Relaxed structures: SnPtS2Se2

Shear strain was applied to SnPtS2Se2 between [11-20] and [0001]. The strain is the decrease of the right angle between them, in hundredths of a radian. Only the atoms relaxed in the strained cells.

SnPtS2Se2 (P3m1), relaxed in PBE+D3(BJ) (VASP):
{"group": "P3m1", "cell": {"a": 3.708, "c": 10.758}, "sites": [["Pt", "1b", "1/3", "2/3", 0.0032], ["S", "1c", "2/3", "1/3", 0.1113], ["S", "1c", "2/3", "1/3", 0.6432], ["Se", "1a", 0, 0, 0.3542], ["Se", "1a", 0, 0, 0.8832], ["Sn", "1b", "1/3", "2/3", 0.5049]]}

SnPtS2Se2 (P3m1), +1.12% shear strain between [11-20] and [0001], relaxed in PBE+D3(BJ) (VASP):
6
Lattice="1.8541 0.0104 3.2114 1.8541 0.0104 -3.2114 0.0602 10.7576 0" pbc="T T T"
Pt 1.851 0.045 -1.07
Sn 1.886 5.442 -1.071
Se 0.035 3.81 0
Se 0.064 9.501 0
S 1.845 1.208 1.071
S 1.885 6.93 1.071

SnPtS2Se2 (P3m1), +2.25% shear strain between [11-20] and [0001], relaxed in PBE+D3(BJ) (VASP):
6
Lattice="1.8541 0.0209 3.2114 1.8541 0.0209 -3.2114 0.121 10.7576 0" pbc="T T T"
Pt 1.847 0.055 -1.07
Sn 1.92 5.453 -1.071
Se 0.072 3.811 -0.001
Se 0.127 9.501 0
S 1.836 1.218 1.071
S 1.917 6.941 1.071

SnPtS2Se2 (P3m1), +3.38% shear strain between [11-20] and [0001], relaxed in PBE+D3(BJ) (VASP):
6
Lattice="1.8541 0.0313 3.2114 1.8541 0.0313 -3.2114 0.1818 10.7576 0" pbc="T T T"
Pt 1.842 0.065 -1.069
Sn 1.955 5.464 -1.072
Se 0.109 3.811 -0.004
Se 0.189 9.501 0.001
S 1.825 1.227 1.073
S 1.951 6.952 1.07
